Magnetic moments of K3PdCoO4 (Cmcm)

The starting structure is that of K3Pd2O4 (Cmcm), with the Pd on one of its sites replaced by Co.

VASP relaxed the atoms and the lattice in PBE+U, with PBE PAW potentials (O, K_sv, Co, Pd), a 520 eV cutoff, Gaussian smearing of 0.05 eV, U = 3.32 eV on Co d and 5×5×2 k-points along the computed cell's own vectors. r2SCAN was run once at that geometry, with no U, from the same starting spins. The spins are collinear and spin–orbit coupling is left out, so no moment has an orbital part. An atom's moment is the part within a sphere round it, so the atoms' moments needn't add up to the cell's. In a test, such moments on V to Ni lay typically 0.2 to 0.4 μB from measured ordered moments. In a test, a search of spin orders like the one below ended with antiparallel spins for three in four known antiferromagnets, and with parallel ones for seven in eight ferromagnets.

Computing times, on virtual CPUs of a shared server
Method | k-points | Work | Runs | Total CPU time
PBE+U (VASP) | 5×5×2 | 1 cell of 18 atoms, relaxed | 12 | 4.6 h
r2SCAN (VASP) | 5×5×2 | 1 cell of 18 atoms, fixed geometry | 1 | 50 min
A total includes any relaxation, mostly from another method's geometry, and further runs for band edges, spin states, other properties or references, whose cells and meshes can differ.

The PBE+U formation energy is against the pure elements, each relaxed by the same method but with no U on Co. It includes the fitted corrections of Wang et al. (2021) that the Materials Project uses: −0.687 eV for each O and −1.638 eV for each Co. In a test on known compounds, such values lay typically 0.05 eV per atom from measured enthalpies, and over 0.18 in one case of ten. It doesn't show whether the crystal is stable against other compounds.

The crystal is orthorhombic (Cmcm). Its 18-atom cell in JSON:
{"lattice_angstrom": [[3.0789, -4.6997, 0.0], [3.0789, 4.6997, 0.0], [0.0, 0.0, 11.0508]], "species": ["O", "O", "O", "O", "O", "O", "O", "O", "K", "K", "K", "K", "K", "K", "Co", "Co", "Pd", "Pd"], "fractional": [[0.1305, 0.281, 0.8952], [0.719, 0.8695, 0.8952], [0.281, 0.1305, 0.1048], [0.719, 0.8695, 0.6048], [0.8695, 0.719, 0.1048], [0.281, 0.1305, 0.3952], [0.1305, 0.281, 0.6048], [0.8695, 0.719, 0.3952], [0.3504, 0.6496, 0.0714], [0.6496, 0.3504, 0.5714], [0.3054, 0.6946, 0.75], [0.6496, 0.3504, 0.9286], [0.6946, 0.3054, 0.25], [0.3504, 0.6496, 0.4286], [0.0, 0.0, 0.5], [0.0, 0.0, 0.0], [0.0664, 0.9336, 0.25], [0.9336, 0.0664, 0.75]]}

Spin moments in μB, in the same order of atoms:
PBE+U: −0.02 −0.02 −0.02 0.02 −0.02 0.02 0.02 0.02 0.00 0.00 0.00 0.00 0.00 0.00 1.85 −1.85 0.00 0.00
r2SCAN: −0.04 −0.04 −0.04 0.04 −0.04 0.04 0.04 0.04 0.00 0.00 0.00 0.00 0.00 0.00 1.76 −1.76 0.00 0.00

Property | Method and value
Net spin moment of the 18-atom cell | PBE+U gives 0.00 μB, r2SCAN gives 0.00 μB
Formation energy | PBE+U gives −1.466 eV/atom
Volume | PBE+U gives 17.77 Å³ per atom

In PBE+U the state given has antiparallel spins that cancel, and a gap at the computed k-points. Its spins started with sizes of 0.6 μB on Co. The crystal was first relaxed from a start with parallel spins, and one other pattern of signs was then tried at that geometry. That lay 7 meV per atom of Co below the first state, so it was relaxed in its turn and is the one given. The first had parallel spins, with a net moment of 4.00 μB for this cell. So small a difference leaves the true order open. The same was done from high starting moments on Co, which ended 60 meV per atom higher, with up to 2.9 μB on Co. The relaxation kept the symmetry of the atoms and their starting spins. Any distortions of under 0.02 Å were then averaged out.